Hexagonal La3Ir2PtSn3 from first principles

The starting structure is a calculated one from the Open Quantum Materials Database.

How was it computed?
Our DFT code relaxed the cell in r2SCAN, with our DFT code's soft PAW datasets, plane waves to 500 eV, Gaussian smearing of 0.1 eV. That geometry also served for the hybrid HSE06 (our DFT code). A copy was also relaxed with PBEsol (our DFT code) and the machine-learned potential PET-OMAD-S.

Computing times, on virtual CPUs of a shared AMD EPYC server
Method | k-points | One run
r2SCAN (our DFT code) | 5×5×8 | 92 s on 1 CPU
r2SCAN (VASP) | 5×5×8 | not given
PBEsol (our DFT code) | 5×5×8 | 52 s on 1 CPU
r2SCAN+SOC (our DFT code) | 5×5×8 | 2.9 min on 2 CPUs
v2-sregTM (VASP) | 5×5×8 | not given
HSE06 (our DFT code) | 5×5×8 | 1.7 min on 8 CPUs
HSE12s (our DFT code) | 5×5×8 | 1.7 min on 8 CPUs
PET-OMAD-S | n/a | under 1 s on 1 CPU
One run is the wall time to compute the 9-atom cell from scratch, at fixed geometry with those k-points, plus any analysis of its bands, orbitals and charges, which differs between methods.

HSE06 tends to make a metal's bands too wide and its moments too large, so a GGA is often nearer to measurement. The density of states is a broadened average over interpolated bands, and can be 20% or more from the value at the Fermi level itself.

What does the calculation predict?
Property | r2SCAN | HSE06 | PBEsol | PET-OMAD-S
Formation energy (eV/atom) | −0.960 | n/a | −0.899 | −0.916
Volume per atom (Å³) | 23.28 | n/a | 22.57 | 22.67
Bulk modulus (GPa) | n/a | n/a | 114 | 107
Density of states at E_F (states/eV per atom) | 0.47 | 0.38 | 0.51 | n/a
Shear modulus (GPa) | n/a | n/a | 50 | 39
Debye temperature from elasticity (K) | n/a | n/a | 251 | 222
Highest phonon at Γ (cm⁻¹) | n/a | n/a | 178 | 169

It has no band gap in r2SCAN. It has none in HSE06 or HSE12s either.

What is known of its stability?
At 0 K, PBEsol finds no imaginary vibration at the zone centre.

Where are the atoms?
data_La3Ir2PtSn3
_symmetry_space_group_name_H-M 'P-62m'
_symmetry_Int_Tables_number 189
_cell_length_a 7.573
_cell_length_b 7.573
_cell_length_c 4.218
_cell_angle_alpha 90
_cell_angle_beta 90
_cell_angle_gamma 120
loop_
_atom_site_label
_atom_site_fract_x
_atom_site_fract_y
_atom_site_fract_z
Sn1 0 0.7486 0.5
La1 0 0.4175 0
Ir1 0.3333 0.6667 0.5
Pt1 0 0 0